Relaxed structures: CrO3

In CrO3, every Cr atom was replaced by Mo or W. Each began in the structure of CrO3, and the atoms and the lattice relaxed within its symmetry.

MoO3 (Ama2), unstable to distortion according to a learned potential, relaxed in PBE+D3(BJ) (VASP):
{"group": "Ama2", "cell": {"a": 6.677, "b": 9.336, "c": 3.987}, "sites": [["Mo", "4b", 0.25, 0.0859, 0.443], ["O", "4a", 0, 0, 0.3603], ["O", "4b", 0.25, 0.0738, 0.8777], ["O", "4b", 0.25, 0.2658, 0.3777]]}

WO3 (Cmcm), unstable to distortion according to a learned potential, relaxed in PBE+D3(BJ) (VASP):
{"group": "Cmcm", "cell": {"a": 3.785, "b": 9.674, "c": 7.134}, "sites": [["O", "4a", 0, 0, 0], ["O", "4c", 0, 0.2449, 0.75], ["O", "4c", 0, 0.4593, 0.25], ["W", "4c", 0, 0.067, 0.75]]}

WO3 (Ama2), held on the lattice of CrO3, relaxed in PBE+D3(BJ) (VASP):
{"group": "Ama2", "cell": {"a": 5.749, "b": 8.478, "c": 4.784}, "sites": [["O", "4a", 0, 0, 0.3714], ["O", "4b", 0.25, 0.1509, 0.8501], ["O", "4b", 0.25, 0.3115, 0.3452], ["W", "4b", 0.25, 0.1242, 0.4919]]}
